Relaxed structures: HfZr3O8

In HfZr3O8, a fraction x of the Zr atoms was replaced by Sn. Every composition used one cell of 12 atoms with 3 of these sites, and the atoms and the lattice relaxed.

HfSn3O8 (C2/m), relaxed in PBEsol (GPAW):
{"group": "C2/m", "cell": {"a": 9.563, "b": 6.427, "c": 4.783, "beta": 90.17}, "sites": [["Hf", "2a", 0, 0, 0], ["O", "4i", 0.1527, 0, 0.6892], ["O", "4i", 0.1533, 0.5, 0.6984], ["O", "8j", 0.0976, 0.2509, 0.1951], ["Sn", "2b", 0, 0.5, 0], ["Sn", "4f", 0.25, 0.25, 0.5]]}
